Relaxed structures: ScTiP

Films of ScTiP were cut with (001), (100) or (101) faces. Each has the bulk's composition, and bare surfaces. Indices refer to the conventional cell of the ordered crystal (P4/nmm). The in-plane lattice was held at the bulk's, and all atoms relaxed.

The (001) surface of ScTiP (P4/nmm), 14.1 Å film, relaxed in r2SCAN:
12
Lattice="3.7522 0 0 0 3.7522 0 0 0 25.0488" pbc="T T F"
Sc 0 1.876 6.591
P 1.876 0 7.177
Ti 0 0 8.947
Ti 1.876 1.876 8.947
P 0 1.876 10.798
Sc 1.876 0 11.527
Sc 0 1.876 13.522
P 1.876 0 14.251
Ti 0 0 16.101
Ti 1.876 1.876 16.101
P 0 1.876 17.872
Sc 1.876 0 18.458

The (001) surface of ScTiP (P4/nmm), 14.1 Å film, relaxed in PBEsol:
12
Lattice="3.7099 0 0 0 3.7099 0 0 0 25.0488" pbc="T T F"
Sc 0 1.855 6.615
P 1.855 0 7.227
Ti 0 0 8.973
Ti 1.855 1.855 8.973
P 0 1.855 10.805
Sc 1.855 0 11.542
Sc 0 1.855 13.507
P 1.855 0 14.244
Ti 0 0 16.075
Ti 1.855 1.855 16.075
P 0 1.855 17.822
Sc 1.855 0 18.433

The (100) surface of ScTiP (P4/nmm), 13.0 Å film, relaxed in r2SCAN:
21
Lattice="3.7522 0 0 0 7.0806 0 0 0 24.13" pbc="T T F"
Ti 0 6.996 6.369
Sc 1.876 2.513 6.459
P 1.876 5.257 6.526
Ti 1.876 0.024 8.295
P 0 1.8 8.257
Sc 0 4.576 8.315
Ti 0 0.035 10.193
Sc 1.876 2.516 10.173
P 1.876 5.281 10.192
Ti 1.876 0.028 12.065
P 0 1.837 12.065
Sc 0 4.578 12.065
Ti 0 0.035 13.937
P 1.876 5.281 13.938
Sc 1.876 2.516 13.957
Ti 1.876 0.024 15.835
Sc 0 4.576 15.815
P 0 1.8 15.873
P 1.876 5.257 17.604
Sc 1.876 2.513 17.671
Ti 0 6.996 17.761

The (100) surface of ScTiP (P4/nmm), 13.0 Å film, relaxed in PBEsol:
21
Lattice="3.7099 0 0 0 7.0311 0 0 0 24.13" pbc="T T F"
Ti 0 6.957 6.428
Sc 1.855 2.523 6.551
P 1.855 5.242 6.59
Ti 1.855 0.024 8.342
P 0 1.774 8.303
Sc 0 4.529 8.359
Ti 0 0.021 10.219
Sc 1.855 2.499 10.193
P 1.855 5.241 10.214
Ti 1.855 0.024 12.065
P 0 1.813 12.065
Sc 0 4.533 12.065
Ti 0 0.021 13.911
Sc 1.855 2.499 13.937
P 1.855 5.241 13.916
Ti 1.855 0.024 15.788
P 0 1.774 15.827
Sc 0 4.529 15.771
P 1.855 5.242 17.54
Sc 1.855 2.523 17.579
Ti 0 6.957 17.702

The (101) surface of ScTiP (P4/nmm), 13.1 Å film, relaxed in r2SCAN:
24
Lattice="8.0133 0 0 0 3.7522 0 0 0 25.4236" pbc="T T F"
Sc 1.374 0 6.703
Ti 6.317 0 6.827
P 3.873 0 7.716
P 7.847 1.876 7.657
Ti 5.414 1.876 8.548
Sc 2.303 1.876 9.069
Sc 7.644 0 9.683
Ti 4.53 0 10.235
P 2.038 0 11.045
P 6.141 1.876 11.057
Ti 3.648 1.876 11.886
Sc 0.551 1.876 12.362
Sc 5.877 0 13.061
Ti 2.779 0 13.538
P 0.286 0 14.366
P 4.389 1.876 14.379
Ti 1.898 1.876 15.189
Sc 6.797 1.876 15.741
Sc 4.125 0 16.354
Ti 1.014 0 16.876
P 2.554 1.876 17.708
P 6.594 0 17.766
Ti 0.111 1.876 18.597
Sc 5.053 1.876 18.721

The (101) surface of ScTiP (P4/nmm), 13.1 Å film, relaxed in PBEsol:
24
Lattice="7.9498 0 0 0 3.7099 0 0 0 25.4236" pbc="T T F"
Sc 1.366 0 6.744
Ti 6.256 0 6.889
P 7.778 1.855 7.74
P 3.828 0 7.771
Ti 5.357 1.855 8.589
Sc 2.274 1.855 9.1
Sc 7.572 0 9.722
Ti 4.486 0 10.259
P 2.019 0 11.06
P 6.08 1.855 11.072
Ti 3.613 1.855 11.892
Sc 0.537 1.855 12.367
Sc 5.84 0 13.057
Ti 2.764 0 13.532
P 0.296 0 14.351
P 4.357 1.855 14.363
Ti 1.89 1.855 15.165
Sc 6.754 1.855 15.701
Sc 4.103 0 16.323
Ti 1.02 0 16.835
P 6.549 0 17.684
P 2.549 1.855 17.653
Ti 0.121 1.855 18.535
Sc 5.011 1.855 18.68
